Computed properties of SrWF6 (Fm-3m)

SrWF6 was built from SrMoF6 (Fm-3m) by replacing Mo by W.

Structure relaxed by PBEsol in our DFT code. Also run on that structure: r2SCAN+SOC (VASP). Relaxed separately: the machine-learned potential PET-OMat-S and MS-B86bl (VASP).

Computing times, on virtual CPUs of a shared AMD EPYC server
Method | k-points | One run
PBEsol (our DFT code) | 8×8×8 | 14 s on 1 CPU
r2SCAN (our DFT code) | 8×8×8 | 18 s on 1 CPU
r2SCAN+SOC (VASP) | 8×8×8 | not given
MS-B86bl (VASP) | 8×8×8 | not given
PET-OMat-S | n/a | under 1 s on 1 CPU
One run is the wall time to compute the 8-atom cell from scratch, at fixed geometry with those k-points, plus any analysis of its bands, orbitals and charges, which differs between methods.

MS-B86bl is a meta-GGA “made simple”, meant for molecules on metals. The density of states is a broadened average over interpolated bands, and can be 20% or more from the value at the Fermi level itself.

data_SrWF6
_symmetry_space_group_name_H-M 'Fm-3m'
_symmetry_Int_Tables_number 225
_cell_length_a 8.708
_cell_length_b 8.708
_cell_length_c 8.708
_cell_angle_alpha 90
_cell_angle_beta 90
_cell_angle_gamma 90
loop_
_atom_site_label
_atom_site_fract_x
_atom_site_fract_y
_atom_site_fract_z
F1 0 0 0.2748
Sr1 0 0 0
W1 0 0 0.5

Property | Method and value
Formation energy (eV/atom) | PBEsol gives −2.866, MS-B86bl gives −2.665
Volume per atom (Å³) | PBEsol gives 20.64, PET-OMat-S gives 21.99, MS-B86bl gives 21.85
Bulk modulus (GPa) | PBEsol gives 53, PET-OMat-S gives 48
Density of states at E_F (states/eV per atom) | PBEsol gives 1.90, r2SCAN+SOC gives 1.34, MS-B86bl gives 1.98
Shear modulus (GPa) | PBEsol gives 18, PET-OMat-S gives 17
Highest phonon at Γ (cm⁻¹) | PBEsol gives 642, PET-OMat-S gives 592

It has no band gap in PBEsol, and the states at the Fermi level are mainly W d. The hybrid HSE06 in our DFT code has no result, as its electronic state failed the program's own checks. The hybrid HSE06 in the program VASP has no result, as it failed a test of convergence.

At 0 K, PBEsol finds no imaginary vibration at the zone centre.